Computed properties of C6H4BClF3AsO2 (C2/c)

This crystal was modelled from C6H4BClF3NO2 (C2/c) by replacing N by As.

The geometry is from r2SCAN+D3(BJ) (our DFT code, 500 eV cutoff) under symmetry constraints. Values from the hybrid HSE06+D3 (VASP) follow a separate relaxation.

Computing times, on virtual CPUs of a shared AMD EPYC server
Method | k-points | One run
r2SCAN+D3(BJ) (our DFT code) | 3×3×2 | 59 s on 4 CPUs
r2SCAN+D3(BJ) (VASP) | 3×3×2 | not given
MS-B86bl (VASP) | 3×3×2 | not given
r2SCAN+D3(BJ)-ATM (our DFT code) | 3×3×2 | 95 s on 4 CPUs
HSE06+D3 (VASP) | 2×2×2 | not given
N12-SX (VASP) | 2×2×1 | not given
One run is the wall time to compute the 72-atom cell from scratch, at fixed geometry with those k-points, plus any analysis of its bands, orbitals and charges, which differs between methods. Semilocal runs correct the energies, forces and stresses of HSE06+D3 (VASP) for a coarse k-mesh, and a single run's time leaves them out.

An atom moved by 1.2 Å as the cell relaxed, so its bonds may not be those that it was built with. The formation energy's elemental references include diamond-cubic C. HSE06+D3 (VASP): In tests on layered crystals, this functional mostly had a layer's own lattice within 1%, but put the layers 2 to 3% too far apart. The HSE06+D3 k-mesh is coarse, which can put its gap about 0.05 eV off.

The crystal is monoclinic, C2/c (No. 15), with a = 23.492 Å, b = 8.719 Å, c = 9.485 Å, β = 92.0°. Its sites are H 8f (0.3838, 0.166, 0.188), 8f (0.3907, 0.023, 0.516), 8f (0.1981, 0.347, 0.319), 8f (0.0614, 0.035, 0.584); B 8f (0.1136, 0.485, 0.191); C 8f (0.0286, 0.245, 0.065), 8f (0.1901, 0.109, 0.290), 8f (0.1717, 0.258, 0.270), 8f (0.1219, 0.304, 0.196), 8f (0.0847, 0.195, 0.134), 8f (0.0935, 0.038, 0.134); As 8f (0.1540, 0.065, 0.718); O 8f (0.3830, 0.056, 0.179), 8f (0.1089, 0.574, 0.076); F 8f (0.0127, 0.386, 0.103), 8f (0.4700, 0.257, 0.077), 8f (0.0141, 0.150, 0.401); Cl 8f (0.2529, 0.079, 0.388).

At 0 K, rVV10 in our DFT code finds almost no stiffness against one strain.

Method | Band gap (eV) | Formation energy (eV/atom) | Volume per atom (Å³) | Harmonic-mean electron mass (m_e)
r2SCAN+D3(BJ) | 3.11 | −0.743 | 13.48 | 3.589
HSE06+D3 | 3.84 | n/a | 14.12 | 6.895

In r2SCAN+D3(BJ) the gap is nearly direct; the valence edge is mainly C p, As p and Cl p; the conduction edge is mainly C p and As p.